Monoclinic HfTiSe3Te from first principles

The starting structure is that of HfSe2 (P-3m1), with 1/4 of the Se replaced by Te and 1/2 of the Hf replaced by Ti in one ordered arrangement.

rev-vdW-DF2: plane-wave DFT (VASP), gave the structure
r2SCAN+rVV10: meta-GGA DFT (VASP), at the rev-vdW-DF2 geometry

Computing times, on virtual CPUs of a shared server
Method | k-points | One run
rev-vdW-DF2 (VASP) | 5×8×3 | 3.7 min on 12 CPUs
r2SCAN+rVV10 (VASP) | 5×8×3 | 7.8 min on 8 CPUs
One run is the wall time to compute the 12-atom cell from scratch, at fixed geometry with those k-points, plus any analysis of its bands, orbitals and charges, which differs between methods.

The density of states is a broadened average over interpolated bands, and can be 20% or more from the value at the Fermi level itself.

data_HfTiSe3Te
_symmetry_space_group_name_H-M 'P21/m'
_symmetry_Int_Tables_number 11
_cell_length_a 6.38
_cell_length_b 3.674
_cell_length_c 12.469
_cell_angle_alpha 90
_cell_angle_beta 90.05
_cell_angle_gamma 90
loop_
_atom_site_label
_atom_site_fract_x
_atom_site_fract_y
_atom_site_fract_z
Ti1 0.2492 0.75 0.0008
Se1 0.0814 0.25 0.1202
Se2 0.5852 0.75 0.1179
Se3 0.0848 0.25 0.6303
Te1 0.418 0.25 0.3495
Hf1 0.2417 0.75 0.5016

Property | Method and value
Formation energy (eV/atom) | rev-vdW-DF2 gives −1.086
Volume per atom (Å³) | rev-vdW-DF2 gives 24.35
Density of states within 0.4 eV of E_F (states/eV per atom) | rev-vdW-DF2 gives 0.34, r2SCAN+rVV10 gives 0.25

It has no band gap in rev-vdW-DF2, and the states at the Fermi level are mainly Ti d and Se p.